Crystal record: ScZr5Co6 (Immm)

The starting structure is a calculated one from the Alexandria database (agm006110428).

We optimised the atoms and lattice with plane-wave PBEsol in VASP, keeping the symmetry. We then ran r2SCAN (GPAW) and mBEEF (VASP) on the result.

Computing times, on virtual CPUs of a shared Intel Xeon server
Method | k-points | One run
PBEsol (VASP) | 7×7×7 | not given
r2SCAN (GPAW) | 7×7×7 | 49 min on 8 CPUs
mBEEF (VASP) | 7×7×7 | not given
One run is the wall time to compute the 12-atom cell from scratch, at fixed geometry with those k-points, plus any analysis of its bands, orbitals and charges, which differs between methods.

mBEEF is a meta-GGA that was fitted to molecules, solids and adsorption together. The density of states is a broadened average over interpolated bands, and can be 20% or more from the value at the Fermi level itself. The spins were started parallel.

Method | Formation energy (eV/atom) | Spin moment per atom (μB) | Volume per atom (Å³) | Density of states within 0.4 eV of E_F (states/eV per atom)
PBEsol | −0.323 | 0.19 | 15.34 | 1.00
r2SCAN | n/a | 0.44 | n/a | 0.50
mBEEF | n/a | 0.44 | n/a | 0.49

It has no band gap in PBEsol, and the states at the Fermi level are mainly Co d and Zr d. r2SCAN-L in the program VASP has no result, as it failed a test of convergence.

Orthorhombic, Immm (No. 71), with a = 4.427 Å, b = 6.263 Å, c = 13.275 Å
Sc 2a (0, 0, 0)
Co 4h (0, 0.244, 1/2), 8l (0, 0.253, 0.1688)
Zr 2d (0, 1/2, 0), 4i (0, 0, 0.3325), 4j (1/2, 0, 0.1632)